Crystal record: Cs4PtO4 (I4/m)

The starting structure is a calculated one from the Alexandria database (agm006036535).

How was it computed?
r2SCAN: meta-GGA DFT (our DFT code), gave the structure
PBEsol: plane-wave DFT (our DFT code), relaxed for itself
SevenNet-l3i5: machine-learned potential, relaxed for itself
TM: meta-GGA DFT (VASP), at the r2SCAN geometry

Computing times, on virtual CPUs of a shared AMD EPYC server
Method | k-points | One run
r2SCAN (our DFT code) | 7×7×7 | 77 s on 1 CPU
r2SCAN (VASP) | 7×7×7 | not given
PBEsol (our DFT code) | 7×7×7 | 44 s on 1 CPU
r2SCAN (our DFT code, second run) | 7×7×7 | 51 s on 1 CPU
TM (VASP) | 7×7×7 | not given
SevenNet-l3i5 | n/a | under 1 s on 1 CPU
One run is the wall time to compute the 9-atom cell from scratch, at fixed geometry with those k-points, plus any analysis of its bands, orbitals and charges, which differs between methods.

TM is Tao and Mo's meta-GGA, which comes from an expansion of the density matrix. The density of states is a broadened average over interpolated bands, and can be 20% or more from the value at the Fermi level itself.

Where are the atoms?
data_Cs4PtO4
_symmetry_space_group_name_H-M 'I4/m'
_symmetry_Int_Tables_number 87
_cell_length_a 8.58
_cell_length_b 8.58
_cell_length_c 5.978
_cell_angle_alpha 90
_cell_angle_beta 90
_cell_angle_gamma 90
loop_
_atom_site_label
_atom_site_fract_x
_atom_site_fract_y
_atom_site_fract_z
O1 0.0671 0.2165 0
Cs1 0.3918 0.2036 0
Pt1 0 0 0

What does the calculation predict?
Property | Method and value
Formation energy (eV/atom) | r2SCAN gives −1.184, PBEsol gives −1.128, SevenNet-l3i5 gives −1.054
Volume per atom (Å³) | r2SCAN gives 24.45, PBEsol gives 23.65, SevenNet-l3i5 gives 26.31
Bulk modulus (GPa) | PBEsol gives 23
Density of states at E_F (states/eV per atom) | r2SCAN gives 1.00, PBEsol gives 1.08, TM gives 1.11
Shear modulus (GPa) | PBEsol gives 8
Debye temperature from elasticity (K) | PBEsol gives 130
Highest phonon at Γ (cm⁻¹) | PBEsol gives 621, SevenNet-l3i5 gives 576

It has no band gap in r2SCAN, and the states at the Fermi level are mainly O p and Pt d.

What is known of its stability?
At 0 K, PBEsol finds no imaginary vibration at the zone centre, though SevenNet-l3i5 finds almost no stiffness against one strain.